Trigonal TiV2TaC4 from first principles

The starting structure is that of TaC (Fm-3m), with 1/2 of the Ta replaced by V and 1/4 of the Ta replaced by Ti in one ordered arrangement.

The geometry is from r2SCAN (our DFT code, 500 eV cutoff) under symmetry constraints. Values from the hybrid HSE06 (our DFT code), PBEsol (our DFT code) and the machine-learned potential PET-OMat-S follow a separate relaxation.

Computing times, on virtual CPUs of a shared AMD EPYC server
Method | k-points | One run
r2SCAN (our DFT code) | 14×14×14 | 3 min on 1 CPU
r2SCAN (VASP) | 14×14×14 | not given
PBEsol (our DFT code) | 14×14×14 | 2 min on 1 CPU
r2SCAN+SOC (our DFT code) | 14×14×14 | 3.3 min on 2 CPUs
HSE06 (our DFT code) | 11×11×11 | 82 s on 12 CPUs
HISS (our DFT code) | 11×11×11 | 1.8 min on 12 CPUs
PET-OMat-S | n/a | under 1 s on 1 CPU
PBEsol+DMFT (w2dynamics) | 12×12×12 | not given
One run is the wall time to compute the 8-atom cell from scratch, at fixed geometry with those k-points, plus any analysis of its bands, orbitals and charges, which differs between methods. DMFT's k-points and times are for primitive cells, which can have fewer atoms, and one run covers its bands and all the iterations of its loop.

The formation energy's elemental references include diamond-cubic C. HSE06 tends to make a metal's bands too wide and its moments too large, so a GGA is often nearer to measurement. The density of states is a broadened average over interpolated bands, and can be 20% or more from the value at the Fermi level itself.

The crystal is trigonal (R3m). Its primitive cell in extended XYZ format, in Å:
8
Lattice="-3.0344 0 0 1.5172 -2.6279 0 1.5172 0.876 9.8188" pbc="T T T"
C 1.517 -0.876 8.465
C 0 -1.752 6.119
C 0 0 3.783
C -1.517 -0.876 1.263
Ti 0 -1.752 2.543
V 0 0 7.278
V 1.517 -0.876 4.964
Ta 0 -1.752 9.77

At 0 K, PET-OMat-S finds no imaginary vibration in a supercell of 32 atoms.

Property | r2SCAN | HSE06 | PBEsol | PET-OMat-S
Formation energy (eV/atom) | −0.732 | −0.710 | −0.659 | −0.618
Volume per atom (Å³) | 9.79 | 9.60 | 9.59 | 9.87
Bulk modulus (GPa) | n/a | n/a | 312 | 275
Density of states at E_F (states/eV per atom) | 0.42 | 0.31 | 0.43 | n/a
Shear modulus (GPa) | n/a | n/a | 215 | 185
Debye temperature from elasticity (K) | n/a | n/a | 795 | 740
Highest phonon at Γ (cm⁻¹) | n/a | n/a | 729 | 695

It has no band gap in r2SCAN. It has none in HSE06 or HISS either. Dynamical mean-field theory (PBEsol+DMFT in w2dynamics; U = 3.7 eV and J = 0.57 eV on Ti d; U = 4.9 eV and J = 0.64 eV on V d) describes the paramagnet at 600 K. Such results depend on U and J. The paramagnet is a Fermi liquid. It has a mass enhancement of 1.2 and no large unscreened d moment.